Relaxed structures: GaAl2BAs4

In GaAl2BAs4, every As atom was replaced by P or Sb. Each began in the structure of GaAl2BAs4, and the atoms and the lattice relaxed within its symmetry.

GaAl2BAs4 (R3m), relaxed in PBEsol+D3(BJ) (VASP):
{"group": "R3m", "cell": {"a": 3.825, "c": 37.899}, "sites": [["Al", "3a", 0, 0, 0.5043], ["Al", "3a", 0, 0, 0.7498], ["As", "3a", 0, 0, 0.0595], ["As", "3a", 0, 0, 0.306], ["As", "3a", 0, 0, 0.5688], ["As", "3a", 0, 0, 0.8138], ["B", "3a", 0, 0, 0.2519], ["Ga", "3a", 0, 0, 0.996]]}

GaAl2BAs4 (R3m), relaxed in SCAN+rVV10 (VASP):
{"group": "R3m", "cell": {"a": 3.856, "c": 38.063}, "sites": [["Al", "3a", 0, 0, 0.2503], ["Al", "3a", 0, 0, 0.496], ["As", "3a", 0, 0, 0.1862], ["As", "3a", 0, 0, 0.4314], ["As", "3a", 0, 0, 0.6938], ["As", "3a", 0, 0, 0.9403], ["B", "3a", 0, 0, 0.7479], ["Ga", "3a", 0, 0, 0.0041]]}

GaAl2BAs4 (R3m), relaxed in r2SCAN+SOC (our DFT code):
{"group": "R3m", "cell": {"a": 3.87, "c": 38.144}, "sites": [["Al", "3a", 0, 0, 0.2503], ["Al", "3a", 0, 0, 0.4962], ["As", "3a", 0, 0, 0.1862], ["As", "3a", 0, 0, 0.4315], ["As", "3a", 0, 0, 0.6937], ["As", "3a", 0, 0, 0.9402], ["B", "3a", 0, 0, 0.7478], ["Ga", "3a", 0, 0, 0.004]]}

GaAl2BAs4 (R3m), relaxed in HSE06 (our DFT code):
{"group": "R3m", "cell": {"a": 3.866, "c": 38.211}, "sites": [["Al", "3a", 0, 0, 0.2502], ["Al", "3a", 0, 0, 0.496], ["As", "3a", 0, 0, 0.1861], ["As", "3a", 0, 0, 0.4314], ["As", "3a", 0, 0, 0.694], ["As", "3a", 0, 0, 0.9402], ["B", "3a", 0, 0, 0.748], ["Ga", "3a", 0, 0, 0.0041]]}

GaAl2BAs4 (R3m), relaxed in HSE12 (our DFT code):
{"group": "R3m", "cell": {"a": 3.859, "c": 38.15}, "sites": [["Al", "3a", 0, 0, 0.504], ["Al", "3a", 0, 0, 0.7498], ["As", "3a", 0, 0, 0.0598], ["As", "3a", 0, 0, 0.306], ["As", "3a", 0, 0, 0.5686], ["As", "3a", 0, 0, 0.8138], ["B", "3a", 0, 0, 0.252], ["Ga", "3a", 0, 0, 0.9959]]}

GaAl2BAs4 (R3m), relaxed in LDA (CP2K):
{"group": "R3m", "cell": {"a": 3.831, "c": 37.82}, "sites": [["Al", "3a", 0, 0, 0.2503], ["Al", "3a", 0, 0, 0.4959], ["As", "3a", 0, 0, 0.1861], ["As", "3a", 0, 0, 0.4313], ["As", "3a", 0, 0, 0.694], ["As", "3a", 0, 0, 0.9402], ["B", "3a", 0, 0, 0.7481], ["Ga", "3a", 0, 0, 0.0041]]}

GaAl2BP4 (R3m), relaxed in r2SCAN (our DFT code):
{"group": "R3m", "cell": {"a": 3.716, "c": 36.722}, "sites": [["Al", "3a", 0, 0, 0.2503], ["Al", "3a", 0, 0, 0.4956], ["B", "3a", 0, 0, 0.7476], ["Ga", "3a", 0, 0, 0.0044], ["P", "3a", 0, 0, 0.1861], ["P", "3a", 0, 0, 0.4311], ["P", "3a", 0, 0, 0.6943], ["P", "3a", 0, 0, 0.9406]]}

GaAl2BP4 (R3m), relaxed in PBEsol (our DFT code):
{"group": "R3m", "cell": {"a": 3.7, "c": 36.704}, "sites": [["Al", "3a", 0, 0, 0.2502], ["Al", "3a", 0, 0, 0.4953], ["B", "3a", 0, 0, 0.7478], ["Ga", "3a", 0, 0, 0.0045], ["P", "3a", 0, 0, 0.1861], ["P", "3a", 0, 0, 0.4307], ["P", "3a", 0, 0, 0.6946], ["P", "3a", 0, 0, 0.9409]]}

GaAl2BP4 (R3m), relaxed in SCAN+rVV10 (VASP):
{"group": "R3m", "cell": {"a": 3.701, "c": 36.618}, "sites": [["Al", "3a", 0, 0, 0.5045], ["Al", "3a", 0, 0, 0.7496], ["B", "3a", 0, 0, 0.2524], ["Ga", "3a", 0, 0, 0.9956], ["P", "3a", 0, 0, 0.0593], ["P", "3a", 0, 0, 0.3057], ["P", "3a", 0, 0, 0.5691], ["P", "3a", 0, 0, 0.8138]]}

GaAl2BP4 (R3m), relaxed in r2SCAN+SOC (our DFT code):
{"group": "R3m", "cell": {"a": 3.716, "c": 36.721}, "sites": [["Al", "3a", 0, 0, 0.5044], ["Al", "3a", 0, 0, 0.7497], ["B", "3a", 0, 0, 0.2524], ["Ga", "3a", 0, 0, 0.9956], ["P", "3a", 0, 0, 0.0594], ["P", "3a", 0, 0, 0.3057], ["P", "3a", 0, 0, 0.5689], ["P", "3a", 0, 0, 0.8139]]}

GaAl2BP4 (R3m), relaxed in HSE06 (our DFT code):
{"group": "R3m", "cell": {"a": 3.71, "c": 36.749}, "sites": [["Al", "3a", 0, 0, 0.2502], ["Al", "3a", 0, 0, 0.4955], ["B", "3a", 0, 0, 0.7478], ["Ga", "3a", 0, 0, 0.0044], ["P", "3a", 0, 0, 0.186], ["P", "3a", 0, 0, 0.4309], ["P", "3a", 0, 0, 0.6946], ["P", "3a", 0, 0, 0.9405]]}

GaAl2BP4 (R3m), relaxed in HSE12 (our DFT code):
{"group": "R3m", "cell": {"a": 3.705, "c": 36.701}, "sites": [["Al", "3a", 0, 0, 0.2502], ["Al", "3a", 0, 0, 0.4955], ["B", "3a", 0, 0, 0.7478], ["Ga", "3a", 0, 0, 0.0044], ["P", "3a", 0, 0, 0.186], ["P", "3a", 0, 0, 0.431], ["P", "3a", 0, 0, 0.6945], ["P", "3a", 0, 0, 0.9406]]}

GaAl2BP4 (R3m), relaxed in LDA (CP2K):
{"group": "R3m", "cell": {"a": 3.675, "c": 36.403}, "sites": [["Al", "3a", 0, 0, 0.5046], ["Al", "3a", 0, 0, 0.7497], ["B", "3a", 0, 0, 0.2522], ["Ga", "3a", 0, 0, 0.9956], ["P", "3a", 0, 0, 0.0594], ["P", "3a", 0, 0, 0.3055], ["P", "3a", 0, 0, 0.5692], ["P", "3a", 0, 0, 0.814]]}

GaAl2BSb4 (R3m), relaxed in r2SCAN (our DFT code):
{"group": "R3m", "cell": {"a": 4.207, "c": 41.53}, "sites": [["Al", "3a", 0, 0, 0.2504], ["Al", "3a", 0, 0, 0.496], ["B", "3a", 0, 0, 0.7482], ["Ga", "3a", 0, 0, 0.0039], ["Sb", "3a", 0, 0, 0.1862], ["Sb", "3a", 0, 0, 0.4315], ["Sb", "3a", 0, 0, 0.6933], ["Sb", "3a", 0, 0, 0.9404]]}

GaAl2BSb4 (R3m), relaxed in PBEsol (our DFT code):
{"group": "R3m", "cell": {"a": 4.182, "c": 41.44}, "sites": [["Al", "3a", 0, 0, 0.5043], ["Al", "3a", 0, 0, 0.7497], ["B", "3a", 0, 0, 0.2516], ["Ga", "3a", 0, 0, 0.996], ["Sb", "3a", 0, 0, 0.0593], ["Sb", "3a", 0, 0, 0.3064], ["Sb", "3a", 0, 0, 0.5688], ["Sb", "3a", 0, 0, 0.8138]]}

GaAl2BSb4 (R3m), relaxed in PBEsol+D3(BJ) (VASP):
{"group": "R3m", "cell": {"a": 4.141, "c": 41.143}, "sites": [["Al", "3a", 0, 0, 0.2502], ["Al", "3a", 0, 0, 0.4954], ["B", "3a", 0, 0, 0.7486], ["Ga", "3a", 0, 0, 0.004], ["Sb", "3a", 0, 0, 0.1863], ["Sb", "3a", 0, 0, 0.4311], ["Sb", "3a", 0, 0, 0.6936], ["Sb", "3a", 0, 0, 0.9408]]}

GaAl2BSb4 (R3m), relaxed in SCAN+rVV10 (VASP):
{"group": "R3m", "cell": {"a": 4.192, "c": 41.435}, "sites": [["Al", "3a", 0, 0, 0.2505], ["Al", "3a", 0, 0, 0.496], ["B", "3a", 0, 0, 0.7482], ["Ga", "3a", 0, 0, 0.0039], ["Sb", "3a", 0, 0, 0.1863], ["Sb", "3a", 0, 0, 0.4314], ["Sb", "3a", 0, 0, 0.6932], ["Sb", "3a", 0, 0, 0.9406]]}

GaAl2BSb4 (R3m), relaxed in r2SCAN+SOC (our DFT code):
{"group": "R3m", "cell": {"a": 4.207, "c": 41.525}, "sites": [["Al", "3a", 0, 0, 0.504], ["Al", "3a", 0, 0, 0.7496], ["B", "3a", 0, 0, 0.2517], ["Ga", "3a", 0, 0, 0.9961], ["Sb", "3a", 0, 0, 0.0596], ["Sb", "3a", 0, 0, 0.3067], ["Sb", "3a", 0, 0, 0.5685], ["Sb", "3a", 0, 0, 0.8138]]}

GaAl2BSb4 (R3m), relaxed in HSE06 (our DFT code):
{"group": "R3m", "cell": {"a": 4.194, "c": 41.516}, "sites": [["Al", "3a", 0, 0, 0.2503], ["Al", "3a", 0, 0, 0.4959], ["B", "3a", 0, 0, 0.7482], ["Ga", "3a", 0, 0, 0.0039], ["Sb", "3a", 0, 0, 0.1862], ["Sb", "3a", 0, 0, 0.4315], ["Sb", "3a", 0, 0, 0.6935], ["Sb", "3a", 0, 0, 0.9404]]}

GaAl2BSb4 (R3m), relaxed in HSE12 (our DFT code):
{"group": "R3m", "cell": {"a": 4.186, "c": 41.446}, "sites": [["Al", "3a", 0, 0, 0.504], ["Al", "3a", 0, 0, 0.7497], ["B", "3a", 0, 0, 0.2518], ["Ga", "3a", 0, 0, 0.9961], ["Sb", "3a", 0, 0, 0.0596], ["Sb", "3a", 0, 0, 0.3066], ["Sb", "3a", 0, 0, 0.5685], ["Sb", "3a", 0, 0, 0.8138]]}

GaAl2BSb4 (R3m), relaxed in LDA (CP2K):
{"group": "R3m", "cell": {"a": 4.15, "c": 41.02}, "sites": [["Al", "3a", 0, 0, 0.2503], ["Al", "3a", 0, 0, 0.4959], ["B", "3a", 0, 0, 0.7484], ["Ga", "3a", 0, 0, 0.0039], ["Sb", "3a", 0, 0, 0.1862], ["Sb", "3a", 0, 0, 0.4314], ["Sb", "3a", 0, 0, 0.6935], ["Sb", "3a", 0, 0, 0.9404]]}

GaAl2BP4 (R3m), held on the lattice of GaAl2BAs4, relaxed in r2SCAN (our DFT code):
{"group": "R3m", "cell": {"a": 3.87, "c": 38.145}, "sites": [["Al", "3a", 0, 0, 0.2507], ["Al", "3a", 0, 0, 0.4961], ["B", "3a", 0, 0, 0.7467], ["Ga", "3a", 0, 0, 0.0047], ["P", "3a", 0, 0, 0.186], ["P", "3a", 0, 0, 0.4312], ["P", "3a", 0, 0, 0.6942], ["P", "3a", 0, 0, 0.9403]]}

GaAl2BP4 (R3m), held on the lattice of GaAl2BAs4, relaxed in PBEsol (our DFT code):
{"group": "R3m", "cell": {"a": 3.857, "c": 38.148}, "sites": [["Al", "3a", 0, 0, 0.2506], ["Al", "3a", 0, 0, 0.4958], ["B", "3a", 0, 0, 0.7468], ["Ga", "3a", 0, 0, 0.0048], ["P", "3a", 0, 0, 0.186], ["P", "3a", 0, 0, 0.4308], ["P", "3a", 0, 0, 0.6945], ["P", "3a", 0, 0, 0.9406]]}

GaAl2BP4 (R3m), held on the lattice of GaAl2BAs4, relaxed in SCAN+rVV10 (VASP):
{"group": "R3m", "cell": {"a": 3.856, "c": 38.062}, "sites": [["Al", "3a", 0, 0, 0.2506], ["Al", "3a", 0, 0, 0.4961], ["B", "3a", 0, 0, 0.7468], ["Ga", "3a", 0, 0, 0.0046], ["P", "3a", 0, 0, 0.186], ["P", "3a", 0, 0, 0.4313], ["P", "3a", 0, 0, 0.6942], ["P", "3a", 0, 0, 0.9403]]}

GaAl2BP4 (R3m), held on the lattice of GaAl2BAs4, relaxed in r2SCAN+SOC (our DFT code):
{"group": "R3m", "cell": {"a": 3.87, "c": 38.144}, "sites": [["Al", "3a", 0, 0, 0.2507], ["Al", "3a", 0, 0, 0.4961], ["B", "3a", 0, 0, 0.7467], ["Ga", "3a", 0, 0, 0.0047], ["P", "3a", 0, 0, 0.186], ["P", "3a", 0, 0, 0.4312], ["P", "3a", 0, 0, 0.6942], ["P", "3a", 0, 0, 0.9403]]}

GaAl2BP4 (R3m), held on the lattice of GaAl2BAs4, relaxed in HSE06 (our DFT code):
{"group": "R3m", "cell": {"a": 3.866, "c": 38.21}, "sites": [["Al", "3a", 0, 0, 0.2505], ["Al", "3a", 0, 0, 0.496], ["B", "3a", 0, 0, 0.7469], ["Ga", "3a", 0, 0, 0.0048], ["P", "3a", 0, 0, 0.1859], ["P", "3a", 0, 0, 0.4311], ["P", "3a", 0, 0, 0.6945], ["P", "3a", 0, 0, 0.9403]]}

GaAl2BP4 (R3m), held on the lattice of GaAl2BAs4, relaxed in HSE12 (our DFT code):
{"group": "R3m", "cell": {"a": 3.859, "c": 38.15}, "sites": [["Al", "3a", 0, 0, 0.2506], ["Al", "3a", 0, 0, 0.496], ["B", "3a", 0, 0, 0.7469], ["Ga", "3a", 0, 0, 0.0048], ["P", "3a", 0, 0, 0.1859], ["P", "3a", 0, 0, 0.4311], ["P", "3a", 0, 0, 0.6944], ["P", "3a", 0, 0, 0.9404]]}

GaAl2BP4 (R3m), held on the lattice of GaAl2BAs4, relaxed in LDA (CP2K):
{"group": "R3m", "cell": {"a": 3.831, "c": 37.82}, "sites": [["Al", "3a", 0, 0, 0.5041], ["Al", "3a", 0, 0, 0.7493], ["B", "3a", 0, 0, 0.2531], ["Ga", "3a", 0, 0, 0.9952], ["P", "3a", 0, 0, 0.0595], ["P", "3a", 0, 0, 0.3056], ["P", "3a", 0, 0, 0.5691], ["P", "3a", 0, 0, 0.8141]]}
